Crystal record: Hf2Zr5C3N4 (R3m)

The starting structure is that of ZrN (Fm-3m), with 2/7 of the Zr replaced by Hf and 3/7 of the N replaced by C in one ordered arrangement.

Method
VASP relaxed the cell in r2SCAN, with PBE PAW potentials (C, N, Zr_sv, Hf_pv), a 520 eV cutoff, Gaussian smearing of 0.1 eV. A copy was also relaxed with PBEsol (VASP) and the machine-learned potential PET-OMat-S.

Computing times, on virtual CPUs of a shared Intel Xeon server
Method | k-points | One run
r2SCAN (VASP) | 12×12×12 | 4.9 min on 16 CPUs
PBEsol (VASP) | 12×12×12 | 3.6 min on 16 CPUs
PET-OMat-S | n/a | under 1 s on 1 CPU
One run is the wall time to compute the 14-atom cell from scratch, at fixed geometry with those k-points, plus any analysis of its bands, orbitals and charges, which differs between methods.

The formation energy's elemental references include diamond-cubic C. The density of states is a broadened average over interpolated bands, and can be 20% or more from the value at the Fermi level itself. The k-mesh alone can make changes of about 3% in the density of states, so its trend here is hardly resolved.

Structure
data_Hf2Zr5C3N4
_symmetry_space_group_name_H-M 'R3m'
_symmetry_Int_Tables_number 160
_cell_length_a 3.269
_cell_length_b 3.269
_cell_length_c 56.064
_cell_angle_alpha 90
_cell_angle_beta 90
_cell_angle_gamma 120
loop_
_atom_site_label
_atom_site_fract_x
_atom_site_fract_y
_atom_site_fract_z
C1 0 0 0.7125
C2 0 0 0.4293
C3 0 0 0.2863
N1 0 0 0.9995
N2 0 0 0.1441
N3 0 0 0.8575
N4 0 0 0.5708
Zr1 0 0 0.0712
Zr2 0 0 0.7856
Zr3 0 0 0.5009
Zr4 0 0 0.2141
Zr5 0 0 0.9288
Hf1 0 0 0.3572
Hf2 0 0 0.6421

Properties
Property | r2SCAN | PBEsol | PET-OMat-S
Formation energy (eV/atom) | −1.655 | −1.573 | −1.484
Volume per atom (Å³) | 12.35 | 12.09 | 12.41
Bulk modulus (GPa) | n/a | n/a | 233
Density of states within 0.4 eV of E_F (states/eV per atom) | 0.23 | 0.24 | n/a

It has no band gap in r2SCAN.

Stability
At 0 K, PET-OMat-S finds no imaginary vibration in a supercell of 56 atoms.